Relaxed structures: SnGeSi2O8

In SnGeSi2O8, every Ge atom was replaced by C, Hf or Pb. Each began in the structure of SnGeSi2O8, and the atoms and the lattice relaxed within its symmetry.

SnGeSi2O8 (Pmmm), unstable to distortion according to a learned potential, relaxed in PBE (VASP):
{"group": "Pmmm", "cell": {"a": 2.884, "b": 6.333, "c": 6.346}, "sites": [["Ge", "1f", 0.5, 0.5, 0], ["O", "2m", 0, 0.2965, 0], ["O", "2n", 0, 0.1746, 0.5], ["O", "2s", 0.5, 0, 0.1892], ["O", "2t", 0.5, 0.5, 0.288], ["Si", "1a", 0, 0, 0], ["Si", "1d", 0.5, 0, 0.5], ["Sn", "1g", 0, 0.5, 0.5]]}

SnCSi2O8 (Pmmm), unstable to distortion according to a learned potential, relaxed in PBE (VASP):
{"group": "Pmmm", "cell": {"a": 2.865, "b": 5.847, "c": 6.204}, "sites": [["C", "1d", 0.5, 0, 0.5], ["O", "2o", 0.5, 0.1957, 0], ["O", "2p", 0.5, 0.2534, 0.5], ["O", "2q", 0, 0, 0.3037], ["O", "2r", 0, 0.5, 0.1782], ["Si", "1a", 0, 0, 0], ["Si", "1f", 0.5, 0.5, 0], ["Sn", "1g", 0, 0.5, 0.5]]}

SnHfSi2O8 (Pmmm), unstable to distortion according to a learned potential, relaxed in PBE (VASP):
{"group": "Pmmm", "cell": {"a": 2.964, "b": 6.454, "c": 6.616}, "sites": [["Hf", "1f", 0.5, 0.5, 0], ["O", "2m", 0, 0.2796, 0], ["O", "2n", 0, 0.1737, 0.5], ["O", "2s", 0.5, 0, 0.1883], ["O", "2t", 0.5, 0.5, 0.3018], ["Si", "1a", 0, 0, 0], ["Si", "1d", 0.5, 0, 0.5], ["Sn", "1g", 0, 0.5, 0.5]]}

SnPbSi2O8 (Pmmm), unstable to distortion according to a learned potential, relaxed in PBE (VASP):
{"group": "Pmmm", "cell": {"a": 3.01, "b": 6.537, "c": 6.682}, "sites": [["O", "2m", 0, 0.2696, 0], ["O", "2n", 0, 0.173, 0.5], ["O", "2s", 0.5, 0, 0.1874], ["O", "2t", 0.5, 0.5, 0.3085], ["Pb", "1f", 0.5, 0.5, 0], ["Si", "1a", 0, 0, 0], ["Si", "1d", 0.5, 0, 0.5], ["Sn", "1g", 0, 0.5, 0.5]]}

SnHfSi2O8 (Pmmm), held on the lattice of SnGeSi2O8, relaxed in PBE (VASP):
{"group": "Pmmm", "cell": {"a": 2.884, "b": 6.333, "c": 6.346}, "sites": [["Hf", "1f", 0.5, 0.5, 0], ["O", "2m", 0, 0.2762, 0], ["O", "2n", 0, 0.1753, 0.5], ["O", "2s", 0.5, 0, 0.1934], ["O", "2t", 0.5, 0.5, 0.3015], ["Si", "1a", 0, 0, 0], ["Si", "1d", 0.5, 0, 0.5], ["Sn", "1g", 0, 0.5, 0.5]]}
